Computed properties of BaRhCoSb2 (I-4m2)

This crystal was modelled from SrRhCoAs2 (I-4m2) by replacing Sr by Ba, then replacing As by Sb.

Method
The geometry is from r2SCAN (our DFT code, 500 eV cutoff) under symmetry constraints. Single-point runs followed with PBEsol+SOC (VASP). Values from the hybrid HSE06 (our DFT code) and PBEsol (our DFT code) follow a separate relaxation.

Computing times, on virtual CPUs of a shared AMD EPYC server
Method | k-points | One run
r2SCAN (our DFT code) | 10×10×10 | 2.3 min on 2 CPUs
PBEsol (our DFT code) | 10×10×10 | 1.9 min on 1 CPU
PBEsol+SOC (VASP) | 10×10×10 | not given
r2SCAN+rVV10 (VASP) | 10×10×10 | not given
TASK (VASP) | 10×10×10 | not given
HSE06 (our DFT code) | 8×8×8 | 2 min on 12 CPUs
PBEsol+DMFT (w2dynamics) | 8×8×8 | not given
One run is the wall time to compute the 5-atom cell from scratch, at fixed geometry with those k-points, plus any analysis of its bands, orbitals and charges, which differs between methods. DMFT's k-points and times are for primitive cells, which can have fewer atoms, and one run covers its bands and all the iterations of its loop.

The cell's proportions changed by 27% as it relaxed. r2SCAN tends to overstate a metal's moments. HSE06 tends to make a metal's bands too wide and its moments too large, so a GGA is often nearer to measurement. The density of states is a broadened average over interpolated bands, and can be 20% or more from the value at the Fermi level itself. Bulk BaRhCoSb2 was computed with parallel spins. At its relaxed geometry under PBEsol, the lower of two antiparallel starts ends within 15 meV per magnetic atom, so the true order is left open. That test may not hold for r2SCAN, which finds much larger moments.

Structure
The crystal is tetragonal (I-4m2). Its primitive cell in fractional coordinates:
a, b, c = 4.549, 4.549, 6.653 Å; α, β, γ = 70.01°, 70.01°, 90°
Co 0.25 0.75 0.5
Sb 0.6446 0.6446 0.7109
Sb 0.3554 0.3554 0.2891
Ba 0 0 0
Rh 0.75 0.25 0.5

Properties
Property | r2SCAN | HSE06 | PBEsol | PBEsol+SOC
Formation energy (eV/atom) | −0.583 | −0.714 | −0.508 | n/a
Spin moment per atom (μB) | 0.35 | 0.39 | 0.30 | 0.30
Volume per atom (Å³) | 24.10 | 24.04 | 22.87 | n/a
Bulk modulus (GPa) | n/a | 58 | 66 | n/a
Density of states at E_F (states/eV per atom) | 0.54 | 0.38 | 0.70 | 0.76
Shear modulus (GPa) | n/a | 34 | 29 | n/a
Debye temperature from elasticity (K) | n/a | 246 | 226 | n/a
Highest phonon at Γ (cm⁻¹) | 211 | 196 | 225 | n/a

It has no band gap in r2SCAN. It has none in HSE06 either. Dynamical mean-field theory (PBEsol+DMFT in w2dynamics; U = 7.3 eV and J = 0.88 eV on Co d; U = 4.5 eV and J = 0.67 eV on Rh d; a static U of 2 eV on Sb p) describes the paramagnet at 600 K. Such results depend on U and J, and some true Mott insulators stay metals. The paramagnet is a metal whose quasiparticles are damped, so its mass enhancement is rough. It has a mass enhancement of 2.1 and unscreened d moments of up to 0.9 μB.

Stability
At 0 K, r2SCAN finds no imaginary vibration at the zone centre.